Relaxed structures: MgMoN2

In MgMoN2, one Mo atom in 8 was replaced by Cu or Hf. All runs used one cell of 32 atoms, in which the atoms and the lattice relaxed.

Cu substituting for Mo in MgMoN2 (P63/mmc), 1 in 8, spin-polarized, relaxed in r2SCAN (our DFT code):
{"group": "P-6m2", "cell": {"a": 5.851, "c": 10.472}, "sites": [["Cu", "1a", 0, 0, 0], ["Mg", "2h", "1/3", "2/3", 0.254], ["Mg", "6n", 0.3315, 0.1658, 0.2465], ["Mo", "1f", "2/3", "1/3", 0.5], ["Mo", "3j", 0.0104, 0.5052, 0], ["Mo", "3k", 0.1664, 0.3329, 0.5], ["N", "2g", 0, 0, 0.3767], ["N", "2i", "2/3", "1/3", 0.12], ["N", "6n", 0.174, 0.3479, 0.1229], ["N", "6n", 0.5008, 0.0016, 0.3778]]}

Cu substituting for Mo in MgMoN2 (P63/mmc), 1 in 8, spin-polarized, relaxed in SOGGA11 (VASP) (doubtful):
{"group": "P-6m2", "cell": {"a": 5.835, "c": 10.449}, "sites": [["Cu", "1a", 0, 0, 0], ["Mg", "2h", "1/3", "2/3", 0.2544], ["Mg", "6n", 0.3316, 0.1658, 0.2464], ["Mo", "1f", "2/3", "1/3", 0.5], ["Mo", "3j", 0.0108, 0.5054, 0], ["Mo", "3k", 0.1664, 0.3329, 0.5], ["N", "2g", 0, 0, 0.3791], ["N", "2i", "2/3", "1/3", 0.1178], ["N", "6n", 0.1752, 0.3504, 0.1214], ["N", "6n", 0.5008, 0.0017, 0.3801]]}

Cu substituting for Mo in MgMoN2 (P63/mmc), 1 in 8, spin-polarized, relaxed in r2SCAN+D3(BJ)-ATM (our DFT code):
{"group": "P-6m2", "cell": {"a": 5.838, "c": 10.444}, "sites": [["Cu", "1a", 0, 0, 0], ["Mg", "2h", "1/3", "2/3", 0.2539], ["Mg", "6n", 0.3315, 0.1657, 0.2466], ["Mo", "1f", "2/3", "1/3", 0.5], ["Mo", "3j", 0.0101, 0.5051, 0], ["Mo", "3k", 0.1664, 0.3329, 0.5], ["N", "2g", 0, 0, 0.3765], ["N", "2i", "2/3", "1/3", 0.1202], ["N", "6n", 0.1738, 0.3476, 0.123], ["N", "6n", 0.5008, 0.0016, 0.3775]]}

Hf substituting for Mo in MgMoN2 (P63/mmc), 1 in 8, relaxed in r2SCAN (our DFT code):
{"group": "P-6m2", "cell": {"a": 5.883, "c": 10.5}, "sites": [["Hf", "1a", 0, 0, 0], ["Mg", "2h", "1/3", "2/3", 0.2482], ["Mg", "6n", 0.3336, 0.1668, 0.2479], ["Mo", "1f", "2/3", "1/3", 0.5], ["Mo", "3j", 0.0033, 0.5016, 0], ["Mo", "3k", 0.1666, 0.3331, 0.5], ["N", "2g", 0, 0, 0.3787], ["N", "2i", "2/3", "1/3", 0.1214], ["N", "6n", 0.1703, 0.3407, 0.124], ["N", "6n", 0.5003, 0.0006, 0.3788]]}

Hf substituting for Mo in MgMoN2 (P63/mmc), 1 in 8, relaxed in PBEsol (our DFT code):
{"group": "P-6m2", "cell": {"a": 5.861, "c": 10.48}, "sites": [["Hf", "1a", 0, 0, 0], ["Mg", "2h", "1/3", "2/3", 0.2486], ["Mg", "6n", 0.3335, 0.1667, 0.2478], ["Mo", "1f", "2/3", "1/3", 0.5], ["Mo", "3j", 0.0034, 0.5017, 0], ["Mo", "3k", 0.1666, 0.3331, 0.5], ["N", "2g", 0, 0, 0.3794], ["N", "2i", "2/3", "1/3", 0.1206], ["N", "6n", 0.1707, 0.3414, 0.1234], ["N", "6n", 0.5003, 0.0006, 0.3794]]}

Hf substituting for Mo in MgMoN2 (P63/mmc), 1 in 8, relaxed in SOGGA11 (VASP):
{"group": "P-6m2", "cell": {"a": 5.87, "c": 10.474}, "sites": [["Hf", "1a", 0, 0, 0], ["Mg", "2h", "1/3", "2/3", 0.2487], ["Mg", "6n", 0.3339, 0.1669, 0.2478], ["Mo", "1f", "2/3", "1/3", 0.5], ["Mo", "3j", 0.0035, 0.5018, 0], ["Mo", "3k", 0.1665, 0.3331, 0.5], ["N", "2g", 0, 0, 0.381], ["N", "2i", "2/3", "1/3", 0.1188], ["N", "6n", 0.1712, 0.3424, 0.122], ["N", "6n", 0.5003, 0.0007, 0.3811]]}

Hf substituting for Mo in MgMoN2 (P63/mmc), 1 in 8, relaxed in r2SCAN+D3(BJ)-ATM (our DFT code):
{"group": "P-6m2", "cell": {"a": 5.871, "c": 10.472}, "sites": [["Hf", "1a", 0, 0, 0], ["Mg", "2h", "1/3", "2/3", 0.2483], ["Mg", "6n", 0.3336, 0.1668, 0.248], ["Mo", "1f", "2/3", "1/3", 0.5], ["Mo", "3j", 0.0032, 0.5016, 0], ["Mo", "3k", 0.1666, 0.3331, 0.5], ["N", "2g", 0, 0, 0.3785], ["N", "2i", "2/3", "1/3", 0.1216], ["N", "6n", 0.1703, 0.3406, 0.1243], ["N", "6n", 0.5003, 0.0006, 0.3786]]}
